Crystal record: MgMn2O4 (Fddd)

The starting structure is Materials Project mp-27510.

Method
VASP relaxed the atoms and the lattice in PBE+U, with PBE PAW potentials (O, Mg, Mn_pv), a 520 eV cutoff, Gaussian smearing of 0.05 eV, U = 3.9 eV on Mn d and 5×5×5 k-points along the computed cell's own vectors. r2SCAN was run once at that geometry, with no U, from the same starting spins. The spins are collinear and spin–orbit coupling is left out, so no moment has an orbital part. An atom's moment is the part within a sphere round it, so the atoms' moments needn't add up to the cell's. In a test, such moments on V to Ni lay typically 0.2 to 0.4 μB from measured ordered moments. In a test, a search of spin orders like the one below ended with antiparallel spins for three in four known antiferromagnets, and with parallel ones for seven in eight ferromagnets.

Computing times, on virtual CPUs of a shared server
Method | k-points | Work | Runs | Total CPU time
PBE+U (VASP) | 5×5×5 | 1 cell of 14 atoms, relaxed | 7 | 2.2 h
r2SCAN (VASP) | 5×5×5 | 1 cell of 14 atoms, fixed geometry | 1 | 26 min
A total includes any relaxation, mostly from another method's geometry, and further runs for band edges, spin states, other properties or references, whose cells and meshes can differ.

The relaxed crystal lies within 0.1 Å of the higher symmetry I41/amd. In a test of crystals so near a higher symmetry, about one in twenty had stopped over 1 meV per atom short of its minimum. The PBE+U formation energy is against the pure elements, each relaxed by the same method but with no U on Mn. It includes the fitted corrections of Wang et al. (2021) that the Materials Project uses: −0.687 eV for each O and −1.668 eV for each Mn. In a test on known compounds, such values lay typically 0.05 eV per atom from measured enthalpies, and over 0.18 in one case of ten. It doesn't show whether the crystal is stable against other compounds.

Results
Property | Method and value
Net spin moment of the 14-atom cell | PBE+U gives 0.00 μB, r2SCAN gives 0.00 μB
Formation energy | PBE+U gives −2.349 eV/atom
Volume | PBE+U gives 11.33 Å³ per atom

In PBE+U the state given has antiparallel spins that cancel, and a gap at the computed k-points. Its spins started with sizes of 5 μB on Mn. The crystal was first relaxed from a start with parallel spins, and two other patterns of signs were then tried at that geometry. The lower lay 37 meV per atom of Mn below the first state, so it was relaxed in its turn and is the one given. The first had parallel spins, with a net moment of 16.00 μB for this cell. An order that wasn't tried may lie lower. The relaxation kept the symmetry of the atoms and their starting spins. Any distortions of under 0.02 Å were then averaged out. The crystal started in the space group I41/amd and ended in Fddd. That change may belong to this one state at 0 K, and need not be seen in a sample.

Structure
The crystal is orthorhombic (Fddd). Its 14-atom cell in POSCAR format:
MgMn2O4
1.0
-2.9114 2.9114 4.7126
2.9114 -2.9114 4.7126
2.8893 2.8893 -4.7126
O Mg Mn
8 2 4
Direct
0.6523 0.878 0.7728
0.1205 0.8947 0.7728
0.122 0.3477 0.2272
0.0977 0.372 0.7272
0.6447 0.3705 0.2728
0.6295 0.3553 0.7272
0.1053 0.8795 0.2272
0.628 0.9023 0.2728
0.5 0.5 0
0.25 0.75 0.5
0.875 0.125 0.25
0.375 0.125 0.25
0.875 0.625 0.75
0.875 0.125 0.75

Spin moments in μB, in the same order of atoms:
PBE+U: −0.04 −0.04 0.04 −0.04 0.04 −0.04 0.04 0.04 0.00 0.00 3.84 3.84 −3.84 −3.84
r2SCAN: −0.05 −0.05 0.05 −0.05 0.05 −0.05 0.05 0.05 0.00 0.00 3.71 3.71 −3.71 −3.71